Relaxed structures: Sn4SSe7

Sheets with different numbers of layers were taken from layered Sn4SSe7, stacked as in the bulk. Each sheet stands free in vacuum, and its atoms and in-plane lattice relaxed.

A sheet of Sn4SSe7 (Pm), 1 layer, relaxed in PBE+D3(BJ):
12
Lattice="13.1585 0 0 0 3.8149 0 0 0 16.2118" pbc="T T F"
Se 1.104 0 6.536
Se 7.667 0 6.462
Se 4.376 1.907 6.525
Se 10.981 1.907 6.482
Sn 3.3 0 8.142
Sn 9.848 0 8.067
Sn 6.605 1.907 8.086
Sn 13.145 1.907 8.123
S 8.772 1.907 9.51
Se 5.538 0 9.71
Se 12.007 0 9.713
Se 2.187 1.907 9.743

A sheet of Sn4SSe7 (Pm), 2 layers, relaxed in PBE+D3(BJ):
24
Lattice="13.1839 0 0 0 3.8229 0 0 0 22.2046" pbc="T T F"
Se 1.097 0 6.526
Se 7.691 0 6.484
Se 4.394 1.911 6.515
Se 10.988 1.911 6.504
Sn 3.305 0 8.119
Sn 9.864 0 8.098
Sn 6.618 1.911 8.098
Sn 13.168 1.911 8.116
S 8.782 1.911 9.538
Se 5.539 0 9.706
Se 12.037 0 9.717
Se 2.195 1.911 9.721
Se 1.078 0 12.47
Se 7.71 0 12.508
Se 4.397 1.911 12.472
Se 10.964 1.911 12.524
Sn 3.27 0 14.065
Sn 9.888 0 14.136
Sn 0.012 1.911 14.089
Sn 6.581 1.911 14.086
S 2.192 1.911 15.502
Se 5.445 0 15.682
Se 12.13 0 15.708
Se 8.766 1.911 15.728
